Crystal record: Li2MnP2O8 (C2/c)

The starting structure is Materials Project mp-753291.

VASP relaxed the atoms and the lattice in PBE+U, with PBE PAW potentials (Li_sv, O, P, Mn_pv), a 520 eV cutoff, Gaussian smearing of 0.05 eV, U = 3.9 eV on Mn d and 4×4×3 k-points along the computed cell's own vectors. r2SCAN was run once at that geometry, with no U, from the same starting spins. The spins are collinear and spin–orbit coupling is left out, so no moment has an orbital part. An atom's moment is the part within a sphere round it, so the atoms' moments needn't add up to the cell's. In a test, such moments on V to Ni lay typically 0.2 to 0.4 μB from measured ordered moments. In a test, a search of spin orders like the one below ended with antiparallel spins for three in four known antiferromagnets, and with parallel ones for seven in eight ferromagnets.

Computing times, on virtual CPUs of a shared Intel Xeon server
Method | k-points | Work | Runs | Total CPU time
PBE+U (VASP) | 4×4×3 | 1 cell of 26 atoms, relaxed | 4 | 70 min
r2SCAN (VASP) | 4×4×3 | 1 cell of 26 atoms, fixed geometry | 1 | 51 min
A total includes any relaxation, mostly from another method's geometry, and further runs for band edges, spin states, other properties or references, whose cells and meshes can differ.

The PBE+U formation energy is against the pure elements, each relaxed by the same method but with no U on Mn. It includes the fitted corrections of Wang et al. (2021) that the Materials Project uses: −0.687 eV for each O and −1.668 eV for each Mn. In a test on known compounds, such values lay typically 0.05 eV per atom from measured enthalpies, and over 0.18 in one case of ten. It doesn't show whether the crystal is stable against other compounds.

The crystal is monoclinic (C2/c). Its 26-atom cell in JSON:
{"lattice_angstrom": [[4.6931, -4.0076, 0.0021], [4.6931, 4.0076, 0.0021], [-4.3559, 0.0, 8.0754]], "species": ["Li", "Li", "Li", "Li", "O", "O", "O", "O", "O", "O", "O", "O", "O", "O", "O", "O", "O", "O", "O", "O", "P", "P", "P", "P", "Mn", "Mn"], "fractional": [[0.3368, 0.9084, 0.5183], [0.0916, 0.6632, 0.9817], [0.9084, 0.3368, 0.0183], [0.6632, 0.0916, 0.4817], [0.9655, 0.3103, 0.2386], [0.2359, 0.5725, 0.5082], [0.3103, 0.9655, 0.7386], [0.3424, 0.3779, 0.2481], [0.5725, 0.2359, 0.0082], [0.8715, 0.6808, 0.087], [0.3779, 0.3424, 0.7481], [0.6808, 0.8715, 0.587], [0.3192, 0.1285, 0.413], [0.6221, 0.6576, 0.2519], [0.1285, 0.3192, 0.913], [0.4275, 0.7641, 0.9918], [0.6576, 0.6221, 0.7519], [0.6897, 0.0345, 0.2614], [0.7641, 0.4275, 0.4918], [0.0345, 0.6897, 0.7614], [0.6621, 0.7784, 0.1402], [0.7784, 0.6621, 0.6402], [0.2216, 0.3379, 0.3598], [0.3379, 0.2216, 0.8598], [0.6539, 0.3461, 0.25], [0.3461, 0.6539, 0.75]]}

Spin moments in μB, in the same order of atoms:
PBE+U: 0.00 0.00 0.00 0.00 −0.04 −0.04 −0.04 −0.05 −0.04 0.00 −0.05 0.00 0.00 −0.05 0.00 −0.04 −0.05 −0.04 −0.04 −0.04 0.01 0.01 0.01 0.01 3.18 3.18
r2SCAN: 0.00 0.00 0.00 0.00 −0.01 0.00 −0.01 0.00 0.00 0.01 0.00 0.01 0.01 0.00 0.01 0.00 0.00 −0.01 0.00 −0.01 0.01 0.01 0.01 0.01 2.90 2.90

Property | Method and value
Net spin moment of the 26-atom cell | PBE+U gives 6.00 μB, r2SCAN gives 6.00 μB
Formation energy | PBE+U gives −2.512 eV/atom
Volume | PBE+U gives 11.69 Å³ per atom

In PBE+U the state given has parallel spins, and a gap at the computed k-points. Its spins started with sizes of 5 μB on Mn. The crystal was first relaxed from a start with parallel spins, and one other pattern of signs was then tried at that geometry. The first state is the one given. The other had antiparallel spins that cancel, and lay 7 meV per atom of Mn above it. So small a difference leaves the true order open. The relaxation kept the symmetry of the atoms and their starting spins. Any distortions of under 0.02 Å were then averaged out.